Relaxed structures from a DFT study of interstitial Fe in Si2ON2 (Cmc21)

They can include metastable forms and reference structures, such as a clean host or a free molecule. Learned potentials proposed many of the starting structures, and made any amorphous part.

A periodic cell (FeN64O32Si64, atomic moments summing to 2.1 μB), relaxed in r2SCAN:
161
Lattice="-8.8846 0 9.712 8.8846 0 9.712 -8.8846 11.0019 0" pbc="T T T"
N -6.386 7.572 0.753
Si -2.878 1.92 2.432
Si -6.008 7.424 2.425
Si -7.312 10.177 2.425
Si -1.575 4.669 2.467
O -4.439 7.091 2.675
O -8.885 9.854 2.668
N -1.942 0.686 3.182
N 1.942 0.686 3.182
N -2.518 3.432 3.191
N -6.94 6.186 3.179
N -6.381 8.939 3.173
Si -11.76 9.085 4.847
Si -6.009 9.085 4.847
Si -1.573 0.83 4.858
Si 1.573 0.83 4.858
Si -6.022 3.577 4.854
Si -2.881 3.577 4.868
Si -7.312 6.339 4.851
Si -1.575 6.332 4.86
O 0 1.158 5.099
O -4.452 3.904 5.112
O -8.884 6.662 5.096
O -4.437 9.411 5.09
N -6.392 2.069 5.611
N -2.504 2.068 5.616
N 2.504 2.069 5.616
N -6.951 4.82 5.602
N -1.948 4.819 5.613
N -6.375 7.575 5.596
N -2.498 7.572 5.61
N -10.833 10.322 5.606
N -6.936 10.323 5.606
Si -6.019 1.927 7.282
Si -2.87 1.923 7.291
Si 2.87 1.923 7.291
Si -7.298 4.697 7.277
Si -1.573 4.675 7.287
Si 1.573 4.676 7.287
Si -11.757 7.434 7.274
Si -6.012 7.434 7.274
Si -2.871 7.426 7.282
Si -10.459 10.174 7.282
Si -7.311 10.174 7.282
Si -1.573 10.173 7.28
O -4.447 1.611 7.535
O 4.448 1.611 7.535
O -8.885 4.294 7.527
O 0 4.347 7.528
O -4.441 7.097 7.52
O -8.885 9.858 7.513
N -6.946 0.687 8.036
N -1.943 0.683 8.038
N 1.944 0.683 8.038
N -6.392 3.442 8.048
N -2.507 3.438 8.042
N 2.506 3.438 8.042
N -10.809 6.205 8.006
N -6.96 6.205 8.006
N -1.941 6.187 8.038
N 1.941 6.188 8.038
N -11.388 8.937 8.031
N -6.38 8.937 8.031
N -2.502 8.937 8.037
Si -7.308 0.83 9.71
Si -1.574 0.818 9.713
Si 1.574 0.818 9.713
Si 7.309 0.83 9.71
Si -11.766 3.586 9.719
Si -6.003 3.587 9.719
Si -2.868 3.582 9.717
Si 2.868 3.583 9.717
Fe -8.886 4.352 9.697
Si -1.572 6.333 9.712
Si 1.572 6.333 9.712
Si -10.264 6.38 9.656
Si -7.504 6.381 9.657
Si -11.744 9.044 9.714
Si -6.025 9.045 9.714
Si -14.89 9.08 9.711
Si -2.879 9.08 9.711
O -8.884 7.3 9.85
O 0 1.148 9.958
O -8.885 1.192 9.952
O -4.443 3.929 9.976
O 4.443 3.929 9.976
O 0 6.658 9.958
O -13.319 9.395 9.961
O -4.45 9.396 9.961
N -11.395 7.515 10.439
N -6.373 7.516 10.439
N -6.379 2.072 10.466
N -2.504 2.066 10.464
N 2.504 2.067 10.464
N 6.379 2.071 10.466
N -10.758 4.799 10.473
N -7.013 4.8 10.473
N -1.94 4.822 10.468
N 1.939 4.822 10.468
N -2.499 7.572 10.465
N -15.828 10.324 10.462
N -10.829 10.308 10.463
N -6.941 10.308 10.463
N -1.941 10.324 10.461
Si -6.007 1.92 12.144
Si -2.865 1.918 12.139
Si 2.865 1.918 12.139
Si -1.572 4.676 12.141
Si 1.571 4.676 12.141
Si -11.752 7.411 12.107
Si -6.018 7.411 12.107
Si -2.877 7.424 12.137
Si -10.456 10.163 12.133
Si -7.314 10.163 12.133
Si -1.573 10.176 12.137
Si -7.31 4.669 12.179
O -4.438 1.593 12.386
O 4.438 1.593 12.386
O -8.885 4.307 12.445
O 0 4.35 12.389
O -4.445 7.091 12.388
O -8.885 9.853 12.399
N -1.944 0.675 12.892
N 1.943 0.676 12.892
N -6.366 3.432 12.903
N -2.498 3.431 12.892
N 2.498 3.431 12.892
N -10.822 6.182 12.897
N -6.947 6.183 12.897
N -1.944 6.186 12.891
N -11.382 8.919 12.882
N -6.388 8.92 12.883
N -2.504 8.939 12.885
Si -1.571 0.823 14.563
Si 1.571 0.823 14.563
Si -6.004 3.578 14.58
Si -2.862 3.577 14.566
Si -7.31 6.332 14.573
Si -1.573 6.339 14.563
Si -11.753 9.075 14.554
Si -6.017 9.076 14.554
O 0 1.151 14.812
O -4.432 3.904 14.824
O -8.885 6.647 14.818
O -4.447 9.411 14.802
N -2.493 2.068 15.323
N -6.937 4.819 15.325
N -1.933 4.82 15.313
N -6.387 7.572 15.322
N -2.509 7.575 15.308
N -10.828 10.316 15.319
N -6.942 10.317 15.319
Si -2.866 1.927 16.994
Si -1.587 4.697 16.989
Si -6.013 7.426 16.994
Si -7.311 10.173 16.993
O -4.443 7.097 17.232
O -8.885 9.853 17.24
N -1.939 0.687 17.748
N -6.382 8.938 17.749
N -2.493 3.442 17.76

A periodic cell (FeN64O32Si64, charge -2), relaxed in r2SCAN:
161
Lattice="-8.8846 0 9.712 8.8846 0 9.712 -8.8846 11.0019 0" pbc="T T T"
N -6.387 7.565 0.753
O -8.885 8.965 2.203
Si -2.877 1.902 2.435
Si -1.584 4.675 2.425
Si -6.052 7.464 2.441
Si -10.159 10.066 2.421
Si -7.611 10.066 2.421
O -4.466 7.129 2.681
Fe 0 0.821 2.981
N -1.974 0.678 3.182
N 1.974 0.677 3.181
N -2.511 3.441 3.165
N -6.943 6.18 3.184
N -6.431 8.96 3.188
Si -11.719 9.112 4.841
Si -6.051 9.112 4.841
Si -1.308 0.793 4.873
Si 1.308 0.793 4.873
Si -2.847 3.532 4.852
Si -6.002 3.578 4.857
Si -7.308 6.336 4.855
Si -1.579 6.326 4.853
Si -2.892 9.083 4.863
O -4.427 3.879 5.1
O -8.885 6.631 5.117
O -4.46 9.405 5.103
N -2.449 2.039 5.579
N 2.448 2.039 5.579
N -6.393 2.072 5.613
N -6.927 4.822 5.611
N -1.944 4.814 5.6
N -6.384 7.574 5.606
N -2.503 7.57 5.611
N -10.784 10.303 5.624
N -6.986 10.303 5.624
O 0 1.168 5.902
Si -2.838 1.906 7.239
Si 2.837 1.906 7.239
Si -6.006 1.924 7.285
Si -7.309 4.678 7.281
Si -1.576 4.668 7.274
Si 1.575 4.668 7.274
Si -11.75 7.437 7.276
Si -6.02 7.437 7.276
Si -2.877 7.426 7.288
Si -10.437 10.178 7.287
Si -7.333 10.177 7.287
Si -1.579 10.179 7.296
O -4.429 1.614 7.496
O 4.428 1.614 7.496
O -8.885 4.353 7.517
O -0.001 4.377 7.527
O -4.449 7.098 7.526
O -8.885 9.814 7.63
N -6.942 0.692 8.047
N -6.385 3.437 8.036
N -2.487 3.42 8.03
N 2.486 3.42 8.031
N -10.827 6.189 8.038
N -6.944 6.189 8.038
N -1.961 6.176 8.035
N 1.96 6.176 8.034
N -11.389 8.936 8.043
N -6.382 8.936 8.043
N -2.5 8.932 8.041
N -1.975 0.664 8.061
N 1.975 0.663 8.061
Si -7.309 0.818 9.737
Si -1.578 0.82 9.712
Si 1.577 0.819 9.712
Si 7.308 0.818 9.737
Si -11.76 3.575 9.711
Si -6.011 3.575 9.711
Si -2.863 3.571 9.7
Si 2.862 3.571 9.7
Si -10.462 6.338 9.712
Si -7.309 6.337 9.712
Si -1.579 6.328 9.709
Si 1.578 6.328 9.708
Si -14.931 9.094 9.733
Si -11.773 9.085 9.709
Si -5.998 9.085 9.709
Si -2.84 9.095 9.733
O -4.436 3.906 9.941
O 4.435 3.906 9.942
O -0.001 6.615 9.914
O 0 1.132 9.964
O -8.885 1.215 9.989
O -8.885 6.658 9.962
O -13.344 9.408 9.958
O -4.427 9.408 9.957
N -6.367 2.07 10.461
N -2.488 2.071 10.472
N 2.487 2.071 10.473
N 6.366 2.07 10.462
N -10.831 4.824 10.46
N -6.939 4.823 10.46
N -1.949 4.816 10.465
N 1.948 4.815 10.465
N -11.396 7.572 10.47
N -6.374 7.572 10.47
N -2.499 7.565 10.465
N -15.87 10.313 10.463
N -10.84 10.317 10.479
N -6.931 10.316 10.479
N -1.901 10.314 10.463
Si -6.009 1.902 12.147
Si -2.861 1.927 12.143
Si 2.861 1.926 12.143
Si -7.302 4.675 12.137
Si -1.575 4.679 12.138
Si 1.573 4.679 12.138
Si -11.777 7.431 12.143
Si -5.993 7.431 12.143
Si -10.46 10.172 12.146
Si -7.31 10.172 12.146
Si -2.833 7.464 12.153
O -4.426 1.604 12.387
O 4.425 1.604 12.387
O -0.001 4.343 12.373
O -8.885 4.352 12.377
O -4.419 7.13 12.393
O -8.885 9.841 12.387
N -1.932 0.685 12.9
N 1.931 0.685 12.9
N -6.375 3.441 12.877
N -2.493 3.436 12.899
N 2.493 3.436 12.899
N -10.837 6.191 12.889
N -6.933 6.19 12.889
N -1.942 6.181 12.896
N -11.389 8.937 12.903
N -6.381 8.937 12.903
N -2.454 8.96 12.901
Si -1.575 0.825 14.576
Si 1.574 0.825 14.576
Si -6.038 3.532 14.564
Si -2.883 3.578 14.569
Si -7.306 6.327 14.565
Si -1.577 6.336 14.567
Si -5.994 9.083 14.575
O 0 1.14 14.827
O -4.458 3.879 14.812
O -8.885 6.654 14.798
O -4.425 9.405 14.815
N -2.492 2.072 15.325
N -6.941 4.814 15.312
N -1.959 4.822 15.323
N -6.382 7.57 15.323
N -2.501 7.574 15.318
N -10.84 10.321 15.331
N -6.93 10.321 15.331
Si -2.879 1.924 16.997
Si -1.578 4.678 16.993
Si -6.009 7.426 17
Si -7.307 10.179 17.008
O -4.437 7.097 17.238
O -8.885 9.86 17.229
N -2.501 3.438 17.749
N -1.943 0.692 17.759
N -6.385 8.932 17.753

A periodic cell (FeN64O32Si64, charge -3, atomic moments summing to 0.6 μB), relaxed in r2SCAN:
161
Lattice="-8.8846 0 9.712 8.8846 0 9.712 -8.8846 11.0019 0" pbc="T T T"
N -6.382 7.571 0.764
Si -2.828 1.977 2.422
Si -5.986 7.422 2.433
Si -7.303 10.175 2.42
O -8.885 9.843 2.641
O -4.42 7.101 2.664
N -1.944 0.681 3.172
N 1.944 0.681 3.172
N -2.411 3.447 3.174
N -6.928 6.185 3.186
N -6.38 8.933 3.182
Si -1.577 0.833 4.846
Si 1.577 0.833 4.846
Si -2.823 3.595 4.82
Si -5.998 3.576 4.855
Si -7.301 6.324 4.866
Si -1.529 6.315 4.855
Si -11.766 9.078 4.858
Si -6.004 9.078 4.858
O 0 1.118 5.095
O -4.42 3.872 5.061
O -8.884 6.632 5.08
O -4.431 9.406 5.093
N -6.385 2.065 5.609
N -2.479 2.079 5.612
N 2.48 2.079 5.612
N -6.919 4.815 5.608
N -6.384 7.575 5.608
N -2.503 7.56 5.615
N -10.852 10.329 5.606
N -6.917 10.329 5.606
N -1.989 4.845 5.654
Si -6.012 1.936 7.288
Si -2.861 1.932 7.278
Si 2.862 1.932 7.278
Si -10.453 4.683 7.297
Si -7.316 4.683 7.297
Si -1.58 4.687 7.293
Si 1.58 4.687 7.293
Si -11.713 7.404 7.305
Si -6.056 7.404 7.305
Si -2.892 7.417 7.277
Si -10.466 10.176 7.28
Si -7.303 10.176 7.28
Si -1.579 10.166 7.283
O -8.885 4.24 7.444
O -4.436 1.602 7.513
O 4.436 1.602 7.513
O 0 4.382 7.55
O -4.464 7.098 7.528
O -8.884 9.902 7.47
N -6.933 0.678 8.031
N -1.951 0.685 8.04
N 1.951 0.685 8.04
N -6.371 3.439 8.036
N -10.761 6.192 8.015
N -7.008 6.192 8.015
N -11.383 8.939 8.033
N -6.387 8.939 8.033
N -2.513 8.931 8.04
N -2.483 3.429 8.052
N 2.483 3.429 8.052
N -1.961 6.19 8.06
N 1.961 6.19 8.06
O -8.884 7.605 9.467
Si -7.297 0.831 9.708
Si -1.574 0.823 9.712
Si 1.575 0.823 9.713
Si 7.298 0.831 9.708
Si -11.74 3.63 9.732
Si -6.029 3.631 9.731
Si -2.868 3.575 9.718
Si 2.869 3.576 9.718
Si -1.577 6.334 9.723
Si 1.577 6.334 9.723
Si -10.109 6.428 9.698
Si -7.659 6.428 9.698
Si -11.704 9.03 9.726
Si -6.065 9.03 9.726
Si -14.868 9.073 9.712
Si -2.901 9.073 9.712
O -8.885 1.113 9.934
O 0 1.165 9.944
O -4.43 3.893 9.955
O 4.43 3.893 9.955
O 0 6.659 9.964
O -13.294 9.37 9.959
O -4.474 9.37 9.959
N -6.379 2.07 10.447
N 6.379 2.069 10.447
Fe -8.885 4.673 10.375
N -2.494 2.066 10.474
N 2.495 2.067 10.473
N -1.934 4.817 10.474
N 1.934 4.817 10.474
N -10.886 4.871 10.472
N -6.883 4.871 10.472
N -11.322 7.546 10.468
N -6.446 7.546 10.468
N -2.503 7.571 10.476
N -15.803 10.316 10.46
N -10.828 10.327 10.469
N -6.941 10.327 10.469
N -1.966 10.316 10.46
Si -2.893 1.922 12.141
Si 2.893 1.923 12.141
Si -6.057 1.978 12.134
Si -1.577 4.676 12.15
Si 1.577 4.676 12.15
Si -11.703 7.372 12.115
Si -6.066 7.373 12.115
Si -2.899 7.422 12.145
Si -10.465 10.163 12.139
Si -7.304 10.164 12.139
Si -1.582 10.175 12.132
Si -10.124 4.675 12.199
Si -7.646 4.675 12.2
O -4.47 1.635 12.382
O 4.47 1.635 12.382
O 0 4.362 12.399
O -4.465 7.101 12.377
O -8.884 9.889 12.403
N -1.97 0.677 12.896
N 1.97 0.677 12.896
N -6.473 3.447 12.885
N -2.494 3.428 12.895
N 2.495 3.428 12.895
N -10.788 6.19 12.916
N -6.981 6.19 12.916
N -1.957 6.185 12.898
N -11.381 8.922 12.888
N -6.388 8.922 12.888
N -2.505 8.933 12.894
O -8.885 4.503 13.403
Si -6.061 3.595 14.532
Si -1.58 0.821 14.565
Si 1.58 0.821 14.564
Si -2.886 3.576 14.567
Si -7.355 6.315 14.567
Si -1.583 6.324 14.578
Si -11.744 9.055 14.557
Si -6.025 9.055 14.557
O 0 1.144 14.791
O -4.465 3.871 14.772
O -4.454 9.406 14.806
O -8.884 6.739 14.966
N -2.5 2.065 15.321
N -1.965 4.815 15.32
N -6.381 7.56 15.327
N -2.5 7.574 15.321
N -10.826 10.312 15.321
N -6.943 10.312 15.321
N -6.896 4.845 15.366
Si -2.872 1.936 17
Si -5.992 7.417 16.989
Si -7.306 10.166 16.995
O -4.42 7.098 17.24
O -8.885 9.849 17.245
N -1.952 0.678 17.743
N -2.513 3.438 17.748
N -6.372 8.931 17.752

A periodic cell (FeN64O32Si64, charge -1, atomic moments summing to 1 μB), relaxed in r2SCAN:
161
Lattice="-8.8846 0 9.712 8.8846 0 9.712 -8.8846 11.0019 0" pbc="T T T"
N -6.385 7.564 0.755
Si -2.882 1.917 2.427
Si -1.612 4.675 2.44
Si -5.993 7.423 2.425
Si -7.311 10.17 2.428
O -4.418 7.103 2.638
O -8.885 9.845 2.682
N -1.944 0.681 3.181
N 1.944 0.681 3.181
N -2.511 3.418 3.207
N -6.924 6.187 3.185
N -6.369 8.938 3.172
Si -11.771 9.087 4.846
Si -5.999 9.087 4.846
Si -1.575 0.83 4.856
Si 1.575 0.83 4.856
Si -6.03 3.583 4.869
Si -2.884 3.572 4.873
Si -7.308 6.339 4.861
Si -1.575 6.324 4.868
O 0 1.157 5.095
O -4.455 3.903 5.124
O -8.884 6.682 5.076
O -4.427 9.419 5.09
N -6.389 2.064 5.612
N -2.505 2.064 5.622
N 2.504 2.064 5.621
N -6.955 4.825 5.617
N -1.949 4.813 5.623
N -6.362 7.58 5.591
N -2.492 7.572 5.618
N -10.844 10.326 5.602
N -6.925 10.326 5.602
Si -6.025 1.931 7.288
Si -2.879 1.921 7.293
Si 2.879 1.922 7.293
Si -10.457 4.707 7.311
Si -7.312 4.707 7.311
Si -1.574 4.67 7.293
Si 1.574 4.67 7.293
Si -11.757 7.433 7.275
Si -6.012 7.433 7.275
Si -2.87 7.425 7.288
Si -10.465 10.182 7.276
Si -7.305 10.182 7.276
Si -1.571 10.172 7.286
O -4.452 1.595 7.533
O 4.452 1.596 7.532
O -8.885 4.315 7.537
O 0 4.343 7.538
O -4.438 7.098 7.524
O -8.885 9.911 7.469
N -6.954 0.683 8.037
N -1.949 0.689 8.041
N 1.949 0.688 8.041
N -6.38 3.441 8.039
N -2.503 3.433 8.047
N 2.503 3.433 8.047
N -10.802 6.23 8.002
N -6.967 6.23 8.001
N -1.937 6.184 8.042
N 1.937 6.184 8.042
N -2.503 8.936 8.041
N -11.412 8.958 8.022
N -6.358 8.957 8.022
O -8.885 7.774 9.307
Si -10.094 6.623 9.583
Si -7.675 6.622 9.582
Si -7.308 0.821 9.717
Si -1.573 0.831 9.712
Si 1.574 0.831 9.712
Si 7.309 0.821 9.717
Si -11.758 3.577 9.718
Si -6.011 3.577 9.718
Si -2.869 3.579 9.722
Si 2.869 3.579 9.722
Si -1.571 6.329 9.717
Si 1.571 6.329 9.717
Si -14.891 9.073 9.715
Si -11.738 9.073 9.711
Si -6.031 9.073 9.711
Si -2.878 9.073 9.715
O 0 1.16 9.947
O -8.884 1.159 9.975
O -4.435 3.898 9.976
O 4.435 3.897 9.977
O 0 6.66 9.962
O -13.32 9.383 9.972
O -4.449 9.383 9.972
Fe -8.885 4.912 10.195
N -6.342 2.029 10.457
N 6.343 2.03 10.457
N -2.49 2.073 10.476
N 2.49 2.073 10.476
N -10.828 4.755 10.492
N -6.941 4.754 10.492
N -1.933 4.817 10.472
N 1.934 4.817 10.472
N -11.315 7.577 10.452
N -6.454 7.576 10.452
N -2.5 7.564 10.466
N -15.837 10.304 10.463
N -10.842 10.338 10.467
N -6.928 10.337 10.467
N -1.932 10.304 10.463
Si -6.003 1.917 12.139
Si -2.862 1.92 12.148
Si 2.863 1.919 12.148
Si -1.575 4.679 12.149
Si 1.575 4.679 12.149
Si -11.719 7.411 12.1
Si -6.05 7.411 12.099
Si -2.891 7.423 12.136
Si -10.457 10.169 12.131
Si -7.313 10.168 12.131
Si -1.574 10.17 12.14
Si -7.273 4.675 12.152
O -4.466 7.103 12.35
O -4.432 1.588 12.401
O 4.432 1.587 12.401
O -8.885 4.312 12.376
O 0 4.364 12.399
O -8.885 9.847 12.374
N -1.935 0.677 12.898
N 1.935 0.677 12.898
N -6.373 3.418 12.919
N -2.495 3.432 12.902
N 2.496 3.432 12.902
N -10.834 6.178 12.918
N -6.935 6.178 12.918
N -1.96 6.187 12.897
N -11.372 8.923 12.889
N -6.398 8.923 12.889
N -2.515 8.938 12.884
Si -1.57 0.824 14.571
Si 1.571 0.824 14.571
Si -6.001 3.572 14.585
Si -2.854 3.584 14.581
Si -7.309 6.324 14.58
Si -1.576 6.34 14.573
Si -11.743 9.073 14.558
Si -6.026 9.073 14.558
O 0 1.153 14.819
O -4.43 3.903 14.835
O -8.884 6.638 14.838
O -4.458 9.419 14.801
N -2.495 2.064 15.324
N -6.935 4.813 15.335
N -1.929 4.825 15.329
N -6.392 7.572 15.33
N -2.523 7.58 15.303
N -10.818 10.313 15.323
N -6.952 10.313 15.323
Si -2.859 1.931 17
Si -6.014 7.425 17
Si -7.314 10.171 16.998
O -4.447 7.098 17.236
O -8.885 9.833 17.249
N -1.93 0.683 17.75
N -2.505 3.442 17.751
N -6.382 8.936 17.754

A periodic cell (FeN64O32Si64, charge +1, atomic moments summing to 2.9 μB), relaxed in r2SCAN:
161
Lattice="-8.8846 0 9.712 8.8846 0 9.712 -8.8846 11.0019 0" pbc="T T T"
N -6.391 7.572 0.755
Si -2.876 1.92 2.44
Si -6.021 7.423 2.427
Si -7.315 10.174 2.431
Si -1.6 4.684 2.455
O -4.448 7.094 2.674
O -8.885 9.853 2.673
N -1.937 0.687 3.182
N 1.937 0.687 3.182
N -2.513 3.438 3.186
N -6.945 6.185 3.186
N -6.385 8.938 3.179
Si -1.571 0.832 4.862
Si 1.571 0.831 4.862
Si -6.023 3.579 4.853
Si -2.882 3.582 4.87
Si -7.317 6.332 4.857
Si -1.575 6.333 4.864
Si -11.755 9.081 4.855
Si -6.015 9.081 4.855
O 0 1.162 5.1
O -4.453 3.91 5.108
O -8.884 6.665 5.112
O -4.444 9.407 5.1
N -6.385 2.065 5.603
N -2.505 2.07 5.612
N 2.505 2.07 5.612
N -6.966 4.811 5.611
N -1.945 4.819 5.611
N -6.382 7.568 5.607
N -2.503 7.571 5.609
N -10.826 10.321 5.608
N -6.944 10.321 5.608
Si -6.003 1.918 7.267
Si -2.866 1.92 7.289
Si 2.866 1.92 7.289
Si -7.313 4.669 7.283
Si -1.572 4.672 7.288
Si 1.572 4.672 7.288
Si -11.758 7.425 7.278
Si -6.011 7.425 7.278
Si -2.872 7.419 7.283
Si -10.455 10.173 7.283
Si -7.314 10.172 7.283
Si -1.573 10.168 7.274
O -4.439 1.588 7.532
O 4.439 1.588 7.532
O 0 4.345 7.528
O -4.444 7.089 7.532
O -8.885 9.841 7.528
O -8.885 4.311 7.605
N -6.935 0.681 8.03
N -1.938 0.681 8.037
N 1.938 0.681 8.038
N -6.367 3.433 8.025
N -2.509 3.436 8.04
N 2.509 3.436 8.041
N -10.819 6.182 8.035
N -6.949 6.182 8.035
N -1.942 6.183 8.039
N 1.942 6.183 8.039
N -11.386 8.93 8.036
N -6.383 8.931 8.036
N -2.498 8.932 8.034
Si -7.292 0.817 9.694
Si -1.572 0.825 9.711
Si 1.572 0.825 9.711
Si 7.292 0.817 9.694
Si -6.003 3.573 9.694
Si -2.871 3.582 9.716
Si 2.87 3.582 9.716
Si -1.57 6.328 9.712
Si 1.57 6.328 9.712
Si -10.449 6.353 9.701
Si -7.32 6.352 9.701
Si -14.905 9.074 9.707
Si -11.766 9.082 9.706
Si -6.004 9.082 9.707
Si -2.864 9.074 9.707
O -8.885 1.244 9.922
O 0 1.147 9.965
O -4.45 3.919 9.975
O 4.45 3.919 9.975
O -8.884 6.694 9.967
O 0 6.654 9.958
O -13.337 9.41 9.96
O -4.432 9.41 9.96
Fe -8.886 3.406 10.279
N -10.749 4.785 10.443
N -7.021 4.784 10.444
N -6.408 2.078 10.474
N -2.506 2.067 10.463
N 2.506 2.067 10.463
N 6.409 2.078 10.475
N -1.946 4.82 10.469
N 1.945 4.82 10.469
N -11.406 7.557 10.46
N -6.363 7.556 10.46
N -2.493 7.572 10.467
N -15.848 10.32 10.459
N -10.831 10.314 10.464
N -6.938 10.314 10.465
N -1.921 10.321 10.459
Si -2.865 1.922 12.138
Si 2.865 1.922 12.138
Si -1.571 4.675 12.141
Si 1.571 4.675 12.141
Si -11.767 7.432 12.138
Si -6.002 7.432 12.139
Si -2.864 7.423 12.14
Si -10.456 10.172 12.136
Si -7.314 10.172 12.136
Si -1.57 10.175 12.143
Si -6.009 1.919 12.151
Si -7.285 4.684 12.168
O -4.441 1.594 12.376
O 4.441 1.594 12.376
O -8.885 4.338 12.371
O 0 4.348 12.385
O -4.437 7.094 12.386
O -8.885 9.841 12.383
N -1.939 0.681 12.89
N 1.939 0.681 12.89
N -6.372 3.438 12.898
N -2.499 3.433 12.892
N 2.5 3.433 12.892
N -10.832 6.191 12.894
N -6.937 6.19 12.894
N -1.939 6.185 12.898
N -11.388 8.933 12.89
N -6.382 8.933 12.891
N -2.5 8.938 12.891
Si -1.57 0.826 14.562
Si 1.569 0.826 14.562
Si -6.002 3.581 14.582
Si -2.861 3.579 14.565
Si -7.309 6.332 14.576
Si -1.567 6.332 14.569
Si -11.758 9.081 14.564
Si -6.011 9.081 14.565
O 0 1.154 14.816
O -4.432 3.911 14.82
O -8.885 6.652 14.802
O -4.441 9.407 14.812
N -2.5 2.065 15.315
N -6.94 4.819 15.323
N -1.918 4.811 15.323
N -6.382 7.571 15.321
N -2.503 7.568 15.319
N -10.827 10.318 15.317
N -6.943 10.318 15.318
Si -2.882 1.918 16.979
Si -1.572 4.67 16.995
Si -6.012 7.419 16.995
Si -7.312 10.167 16.987
O -4.441 7.09 17.244
O -8.885 9.859 17.247
N -1.95 0.681 17.742
N -2.518 3.433 17.737
N -6.386 8.932 17.746
Si -2.882 3.573 19.406

A periodic cell (FeN32O16Si32, atomic moments summing to 2.2 μB), relaxed in r2SCAN:
81
Lattice="8.8846 -5.5009 0 -8.8846 -5.5009 0 0 -5.5009 -9.712" pbc="T T T"
Si 3.07 -12.893 -9.624
Si -3.094 -7.371 -9.628
O -0.001 -15.382 -9.473
O -4.459 -12.639 -9.475
O -0.008 -9.872 -9.487
N 2.537 -14.471 -8.997
N -2.496 -14.449 -8.975
N -6.95 -11.722 -8.982
N -1.965 -11.692 -8.983
N 1.93 -11.733 -8.973
N 6.914 -11.699 -8.975
N 2.49 -8.983 -8.976
N -2.543 -8.944 -8.999
O 4.433 -12.734 -8.635
Si 1.556 -11.889 -7.305
Si -1.592 -11.845 -7.31
Si -6 -9.121 -7.314
Si -2.903 -9.095 -7.316
Si 2.858 -9.132 -7.302
Si 6.006 -9.106 -7.304
Si -1.588 -6.36 -7.307
Si 1.562 -6.367 -7.31
O -0.025 -12.185 -7.062
O 4.435 -9.431 -7.053
O -0.011 -6.681 -7.073
O -4.448 -9.486 -6.985
N -6.944 -10.365 -6.554
N -1.95 -10.335 -6.559
N -2.525 -13.087 -6.549
N 2.444 -13.14 -6.529
N 1.94 -10.377 -6.546
N 6.933 -10.343 -6.546
N -2.482 -7.607 -6.532
N 2.481 -7.618 -6.548
Si -1.587 -10.191 -4.888
Si 1.554 -10.234 -4.88
Si -6.034 -7.476 -4.877
Si 2.846 -7.471 -4.879
Si -2.883 -7.449 -4.878
Si 6.005 -7.445 -4.878
Si -1.579 -4.702 -4.878
Si 1.565 -4.714 -4.887
O -0.012 -9.884 -4.626
O -4.461 -7.135 -4.634
O 4.423 -7.127 -4.579
O -0.005 -4.383 -4.624
N -1.963 -11.7 -4.116
N 1.918 -11.742 -4.112
N -6.385 -8.99 -4.111
N -2.508 -8.956 -4.112
N 2.487 -8.989 -4.135
N 6.383 -8.954 -4.122
N -1.964 -6.204 -4.112
N 1.919 -6.232 -4.118
Si 2.838 -9.157 -2.461
Si -2.888 -3.628 -2.457
Si -2.869 -9.105 -2.445
Si -7.333 -6.388 -2.44
Si -1.592 -6.354 -2.442
Si 1.535 -6.387 -2.446
Si 7.31 -6.352 -2.444
Si 2.858 -3.633 -2.443
O 4.42 -9.5 -2.233
O -0.025 -6.734 -2.185
O 8.862 -6.745 -2.181
O 4.441 -4.041 -2.188
Fe 4.397 -6.691 -1.752
N 1.901 -10.366 -1.694
N -1.932 -10.339 -1.693
N -6.384 -7.622 -1.691
N -2.547 -7.584 -1.694
N 2.559 -7.596 -1.712
N 6.271 -7.559 -1.713
N 1.947 -4.887 -1.688
N -1.923 -4.824 -1.7
Si -2.884 -7.441 -0.01
Si -7.308 -4.69 -0.006
Si -1.591 -4.667 -0.014
Si 1.559 -4.732 -0.005
Si 7.311 -4.703 -0.006
Si 2.856 -1.967 -0.009
